Trigonal InNbN2Se from first principles

InNbN2Se was built from InNbN2S (P3m1; itself made from Zr2N2S by substitution) by replacing S by Se.

How was it computed?
We optimised the atoms and lattice with plane-wave PBE in VASP, keeping the symmetry. For comparison we relaxed it with the machine-learned potential MACE-MPA-0 and PBEsol (GPAW).

Computing times, on virtual CPUs of a shared server
Method | k-points | One run
PBE (VASP) | 8×8×4 | not given
PBEsol (GPAW) | 8×8×4 | 65 s on 2 CPUs
r2SCAN (GPAW) | 8×8×4 | 4.1 min on 2 CPUs
HSE06 (VASP) | 4×4×2 | not given
MACE-MPA-0 | n/a | under 1 s on 1 CPU
One run is the wall time to compute the 5-atom cell from scratch, at fixed geometry with those k-points, plus any analysis of its bands, orbitals and charges, which differs between methods.

Where are the atoms?
The crystal is trigonal (P3m1). Its primitive cell in extended XYZ format, in Å:
5
Lattice="3.5327 0 0 -1.7663 3.0594 0 0 0 7.0743" pbc="T T T"
N 0 2.04 2.361
N 1.766 1.02 4.295
Se 0 0 0.166
Nb 1.766 1.02 2.204
In 0 2.04 5.123

Nb has 4 N at 2.05 to 2.09 and 3 Se at 2.88 Å; In has 3 N at 2.20 and 3 Se at 2.94 Å.

What does the calculation predict?
Method | Formation energy (eV/atom) | Volume per atom (Å³) | Bulk modulus (GPa) | Highest TO phonon at Γ (cm⁻¹)
PBE | −0.402 | 15.29 | 141 | 534
MACE-MPA-0 | −0.376 | 15.59 | 108 | 496
PBEsol | −0.504 | 14.70 | n/a | n/a

It has no band gap in PBE.

What is known of its stability?
At 0 K, PBE finds no imaginary vibration at the zone centre.